Relaxed structures: Cu4Zr2Te5S

In Cu4Zr2Te5S, every Zr atom was replaced by Sn or Hf. Each began in the structure of Cu4Zr2Te5S, and the atoms and the lattice relaxed within its symmetry.

Cu4Sn2Te5S (Cm), relaxed in PBEsol (GPAW):
{"group": "Cm", "cell": {"a": 22.14, "b": 3.985, "c": 7.082, "beta": 106.82}, "sites": [["Cu", "2a", 0.051, 0, 0.1514], ["Cu", "2a", 0.2165, 0.5, 0.3865], ["Cu", "2a", 0.286, 0, 0.5954], ["Cu", "2a", 0.456, 0.5, 0.854], ["S", "2a", 0.0566, 0, 0.8294], ["Sn", "2a", 0.1334, 0.5, 0.9906], ["Sn", "2a", 0.3569, 0, 0.9865], ["Te", "2a", 0.0966, 0.5, 0.3749], ["Te", "2a", 0.2441, 0.5, 0.7627], ["Te", "2a", 0.2528, 0, 0.2139], ["Te", "2a", 0.4072, 0, 0.6364], ["Te", "2a", 0.4429, 0.5, 0.2182]]}

Cu4Hf2Te5S (Cm), relaxed in PBEsol (GPAW):
{"group": "Cm", "cell": {"a": 19.671, "b": 3.979, "c": 7.127, "beta": 98.0}, "sites": [["Cu", "2a", 0.0422, 0, 0.148], ["Cu", "2a", 0.211, 0.5, 0.4379], ["Cu", "2a", 0.2852, 0, 0.5892], ["Cu", "2a", 0.4526, 0.5, 0.8368], ["Hf", "2a", 0.1454, 0.5, 0.0623], ["Hf", "2a", 0.362, 0, 0.9595], ["S", "2a", 0.4195, 0.5, 0.1308], ["Te", "2a", 0.0773, 0.5, 0.3727], ["Te", "2a", 0.0843, 0, 0.8154], ["Te", "2a", 0.2512, 0, 0.226], ["Te", "2a", 0.2526, 0.5, 0.7998], ["Te", "2a", 0.4167, 0, 0.6217]]}
